Relaxed structures: Ti2Ru2NiAl

One point defect at a time was put into Ti2Ru2NiAl: Al vacancy; Ni-on-Al antisite; Ru vacancy (next to 2 Al, 3 Ni, 3 Ru and 6 Ti). The perfect cell has 36 atoms. Its lattice was held, and the atoms relaxed.

Ti2Ru2NiAl (P3m1), relaxed in r2SCAN+rVV10:
{"group": "P3m1", "cell": {"a": 4.233, "c": 5.237}, "sites": [["Al", "1b", "1/3", "2/3", 0.337], ["Ni", "1a", 0, 0, 0.5031], ["Ru", "1b", "1/3", "2/3", 0.8301], ["Ru", "1c", "2/3", "1/3", 0.1634], ["Ti", "1a", 0, 0, 0.0119], ["Ti", "1c", "2/3", "1/3", 0.6546]]}

A neutral Al vacancy in Ti2Ru2NiAl (P3m1), 36-atom cell, relaxed in r2SCAN:
{"group": "P31m", "cell": {"a": 7.349, "c": 10.501}, "sites": [["Al", "1a", 0, 0, 0.8332], ["Al", "2b", "1/3", "2/3", 0.3314], ["Al", "2b", "1/3", "2/3", 0.8319], ["Ni", "3c", 0, 0.3353, 0.7482], ["Ni", "3c", 0, 0.3369, 0.2472], ["Ru", "1a", 0, 0, 0.0874], ["Ru", "1a", 0, 0, 0.5879], ["Ru", "2b", "1/3", "2/3", 0.0853], ["Ru", "2b", "1/3", "2/3", 0.5846], ["Ru", "3c", 0, 0.6663, 0.9188], ["Ru", "3c", 0, 0.6699, 0.4182], ["Ti", "3c", 0, 0.3324, 0.4907], ["Ti", "3c", 0, 0.3333, 0.9954], ["Ti", "3c", 0, 0.6681, 0.6707], ["Ti", "3c", 0, 0.6713, 0.1754]]}

A neutral Al vacancy in Ti2Ru2NiAl (P3m1), 36-atom cell, relaxed in PBEsol:
{"group": "P31m", "cell": {"a": 7.315, "c": 10.442}, "sites": [["Al", "1a", 0, 0, 0.1674], ["Al", "2b", "1/3", "2/3", 0.1685], ["Al", "2b", "1/3", "2/3", 0.6688], ["Ni", "3c", 0, 0.6647, 0.2516], ["Ni", "3c", 0, 0.6647, 0.7522], ["Ru", "1a", 0, 0, 0.4138], ["Ru", "1a", 0, 0, 0.912], ["Ru", "2b", "1/3", "2/3", 0.4162], ["Ru", "2b", "1/3", "2/3", 0.9151], ["Ru", "3c", 0, 0.3288, 0.582], ["Ru", "3c", 0, 0.3336, 0.0809], ["Ti", "3c", 0, 0.3296, 0.8247], ["Ti", "3c", 0, 0.3317, 0.3294], ["Ti", "3c", 0, 0.6671, 0.5087], ["Ti", "3c", 0, 0.6672, 0.004]]}

A neutral Al vacancy in Ti2Ru2NiAl (P3m1), 36-atom cell, relaxed in r2SCAN+rVV10:
{"group": "P31m", "cell": {"a": 7.332, "c": 10.474}, "sites": [["Al", "1a", 0, 0, 0.1669], ["Al", "2b", "1/3", "2/3", 0.1682], ["Al", "2b", "1/3", "2/3", 0.6686], ["Ni", "3c", 0, 0.6635, 0.7527], ["Ni", "3c", 0, 0.6648, 0.2517], ["Ru", "1a", 0, 0, 0.4125], ["Ru", "1a", 0, 0, 0.9123], ["Ru", "2b", "1/3", "2/3", 0.4155], ["Ru", "2b", "1/3", "2/3", 0.9147], ["Ru", "3c", 0, 0.3298, 0.582], ["Ru", "3c", 0, 0.3337, 0.0813], ["Ti", "3c", 0, 0.3287, 0.8245], ["Ti", "3c", 0, 0.3319, 0.3293], ["Ti", "3c", 0, 0.6668, 0.0044], ["Ti", "3c", 0, 0.6676, 0.5092]]}

A neutral Ni-on-Al antisite in Ti2Ru2NiAl (P3m1), 36-atom cell, relaxed in r2SCAN:
{"group": "P31m", "cell": {"a": 7.349, "c": 10.501}, "sites": [["Al", "1a", 0, 0, 0.8315], ["Al", "2b", "1/3", "2/3", 0.3317], ["Al", "2b", "1/3", "2/3", 0.8326], ["Ni", "1a", 0, 0, 0.3265], ["Ni", "3c", 0, 0.3341, 0.7475], ["Ni", "3c", 0, 0.3439, 0.2459], ["Ru", "1a", 0, 0, 0.0822], ["Ru", "1a", 0, 0, 0.587], ["Ru", "2b", "1/3", "2/3", 0.0857], ["Ru", "2b", "1/3", "2/3", 0.5856], ["Ru", "3c", 0, 0.6652, 0.4217], ["Ru", "3c", 0, 0.6667, 0.9182], ["Ti", "3c", 0, 0.3278, 0.49], ["Ti", "3c", 0, 0.3345, 0.9952], ["Ti", "3c", 0, 0.6653, 0.6712], ["Ti", "3c", 0, 0.6767, 0.1774]]}

A neutral Ni-on-Al antisite in Ti2Ru2NiAl (P3m1), 36-atom cell, relaxed in PBEsol:
{"group": "P31m", "cell": {"a": 7.315, "c": 10.442}, "sites": [["Al", "1a", 0, 0, 0.1691], ["Al", "2b", "1/3", "2/3", 0.1678], ["Al", "2b", "1/3", "2/3", 0.6684], ["Ni", "1a", 0, 0, 0.6733], ["Ni", "3c", 0, 0.6567, 0.754], ["Ni", "3c", 0, 0.666, 0.2527], ["Ru", "1a", 0, 0, 0.4139], ["Ru", "1a", 0, 0, 0.9184], ["Ru", "2b", "1/3", "2/3", 0.4149], ["Ru", "2b", "1/3", "2/3", 0.9145], ["Ru", "3c", 0, 0.3333, 0.0812], ["Ru", "3c", 0, 0.335, 0.5779], ["Ti", "3c", 0, 0.3228, 0.8226], ["Ti", "3c", 0, 0.3349, 0.3289], ["Ti", "3c", 0, 0.6654, 0.0045], ["Ti", "3c", 0, 0.6726, 0.5097]]}

A neutral Ni-on-Al antisite in Ti2Ru2NiAl (P3m1), 36-atom cell, relaxed in r2SCAN+rVV10:
{"group": "P31m", "cell": {"a": 7.332, "c": 10.474}, "sites": [["Al", "1a", 0, 0, 0.1686], ["Al", "2b", "1/3", "2/3", 0.1675], ["Al", "2b", "1/3", "2/3", 0.6683], ["Ni", "1a", 0, 0, 0.6734], ["Ni", "3c", 0, 0.6564, 0.754], ["Ni", "3c", 0, 0.666, 0.2524], ["Ru", "1a", 0, 0, 0.4132], ["Ru", "1a", 0, 0, 0.9177], ["Ru", "2b", "1/3", "2/3", 0.4145], ["Ru", "2b", "1/3", "2/3", 0.9143], ["Ru", "3c", 0, 0.3333, 0.0818], ["Ru", "3c", 0, 0.3347, 0.5784], ["Ti", "3c", 0, 0.3233, 0.8226], ["Ti", "3c", 0, 0.3347, 0.3288], ["Ti", "3c", 0, 0.6656, 0.0047], ["Ti", "3c", 0, 0.6721, 0.5099]]}

A neutral Ru vacancy (next to 2 Al, 3 Ni, 3 Ru and 6 Ti) in Ti2Ru2NiAl (P3m1), 36-atom cell, relaxed in r2SCAN:
{"group": "P31m", "cell": {"a": 7.349, "c": 10.501}, "sites": [["Al", "1a", 0, 0, 0.3281], ["Al", "1a", 0, 0, 0.8364], ["Al", "2b", "1/3", "2/3", 0.3318], ["Al", "2b", "1/3", "2/3", 0.8329], ["Ni", "3c", 0, 0.3308, 0.7474], ["Ni", "3c", 0, 0.3407, 0.2478], ["Ru", "1a", 0, 0, 0.5849], ["Ru", "2b", "1/3", "2/3", 0.0861], ["Ru", "2b", "1/3", "2/3", 0.5856], ["Ru", "3c", 0, 0.6619, 0.9202], ["Ru", "3c", 0, 0.6677, 0.4181], ["Ti", "3c", 0, 0.3245, 0.996], ["Ti", "3c", 0, 0.3332, 0.4932], ["Ti", "3c", 0, 0.6678, 0.6725], ["Ti", "3c", 0, 0.6729, 0.1692]]}

A neutral Ru vacancy (next to 2 Al, 3 Ni, 3 Ru and 6 Ti) in Ti2Ru2NiAl (P3m1), 36-atom cell, relaxed in PBEsol:
{"group": "P31m", "cell": {"a": 7.315, "c": 10.442}, "sites": [["Al", "1a", 0, 0, 0.1628], ["Al", "1a", 0, 0, 0.6737], ["Al", "2b", "1/3", "2/3", 0.1676], ["Al", "2b", "1/3", "2/3", 0.6685], ["Ni", "3c", 0, 0.6588, 0.7519], ["Ni", "3c", 0, 0.6694, 0.2522], ["Ru", "1a", 0, 0, 0.4157], ["Ru", "2b", "1/3", "2/3", 0.4149], ["Ru", "2b", "1/3", "2/3", 0.9145], ["Ru", "3c", 0, 0.3323, 0.5818], ["Ru", "3c", 0, 0.3383, 0.0797], ["Ti", "3c", 0, 0.3268, 0.8309], ["Ti", "3c", 0, 0.3321, 0.3278], ["Ti", "3c", 0, 0.6669, 0.5062], ["Ti", "3c", 0, 0.6753, 0.0033]]}

A neutral Ru vacancy (next to 2 Al, 3 Ni, 3 Ru and 6 Ti) in Ti2Ru2NiAl (P3m1), 36-atom cell, relaxed in r2SCAN+rVV10:
{"group": "P31m", "cell": {"a": 7.332, "c": 10.474}, "sites": [["Al", "1a", 0, 0, 0.1634], ["Al", "1a", 0, 0, 0.6725], ["Al", "2b", "1/3", "2/3", 0.1672], ["Al", "2b", "1/3", "2/3", 0.6683], ["Ni", "3c", 0, 0.6593, 0.752], ["Ni", "3c", 0, 0.6691, 0.2525], ["Ru", "1a", 0, 0, 0.4151], ["Ru", "2b", "1/3", "2/3", 0.4145], ["Ru", "2b", "1/3", "2/3", 0.9139], ["Ru", "3c", 0, 0.3323, 0.5821], ["Ru", "3c", 0, 0.3382, 0.08], ["Ti", "3c", 0, 0.3267, 0.8308], ["Ti", "3c", 0, 0.3323, 0.3275], ["Ti", "3c", 0, 0.6668, 0.5066], ["Ti", "3c", 0, 0.6758, 0.0038]]}
